Relaxed structures: Mo2S3Se

In Mo2S3Se, every Mo atom was replaced by Hf or W. Each began in the structure of Mo2S3Se, and the atoms and the lattice relaxed within its symmetry.

Hf2S3Se (Imm2), relaxed in r2SCAN+D3(BJ) (VASP):
{"group": "Imm2", "cell": {"a": 3.548, "b": 25.174, "c": 6.14}, "sites": [["Hf", "2a", 0, 0, 0.3393], ["Hf", "2b", 0, 0.5, 0.3292], ["Hf", "4d", 0, 0.2468, 0.6658], ["S", "4d", 0, 0.0616, 0.6679], ["S", "4d", 0, 0.1896, 0.329], ["S", "4d", 0, 0.3122, 0.3356], ["Se", "4d", 0, 0.4334, 0.6673]]}

Hf2S3Se (Imm2), relaxed in rev-vdW-DF2 (VASP):
{"group": "Imm2", "cell": {"a": 3.548, "b": 24.982, "c": 6.137}, "sites": [["Hf", "2a", 0, 0, 0.6602], ["Hf", "2b", 0, 0.5, 0.6705], ["Hf", "4d", 0, 0.2447, 0.3346], ["S", "4d", 0, 0.0627, 0.3316], ["S", "4d", 0, 0.1892, 0.6745], ["S", "4d", 0, 0.3139, 0.6619], ["Se", "4d", 0, 0.432, 0.3321]]}

W2S3Se (Imm2), relaxed in rev-vdW-DF2 (VASP):
{"group": "Imm2", "cell": {"a": 3.202, "b": 25.226, "c": 5.542}, "sites": [["S", "4d", 0, 0.0624, 0.3326], ["S", "4d", 0, 0.1879, 0.6663], ["S", "4d", 0, 0.3121, 0.6675], ["Se", "4d", 0, 0.432, 0.3336], ["W", "2a", 0, 0, 0.6612], ["W", "2b", 0, 0.5, 0.6716], ["W", "4d", 0, 0.2501, 0.3335]]}

Hf2S3Se (Imm2), held on the lattice of Mo2S3Se, relaxed in r2SCAN+D3(BJ) (VASP):
{"group": "Imm2", "cell": {"a": 3.203, "b": 25.06, "c": 5.545}, "sites": [["Hf", "2a", 0, 0, 0.6631], ["Hf", "2b", 0, 0.5, 0.6583], ["Hf", "4d", 0, 0.2536, 0.3365], ["S", "4d", 0, 0.1838, 0.6644], ["S", "4d", 0, 0.314, 0.6758], ["S", "4d", 0, 0.4349, 0.3309], ["Se", "4d", 0, 0.0719, 0.3317]]}

Hf2S3Se (Imm2), held on the lattice of Mo2S3Se, relaxed in rev-vdW-DF2 (VASP):
{"group": "Imm2", "cell": {"a": 3.2, "b": 25.07, "c": 5.539}, "sites": [["Hf", "2a", 0, 0, 0.3412], ["Hf", "2b", 0, 0.5, 0.3464], ["Hf", "4d", 0, 0.2546, 0.6606], ["S", "4d", 0, 0.1826, 0.3339], ["S", "4d", 0, 0.3146, 0.3192], ["S", "4d", 0, 0.4339, 0.6715], ["Se", "4d", 0, 0.0744, 0.671]]}
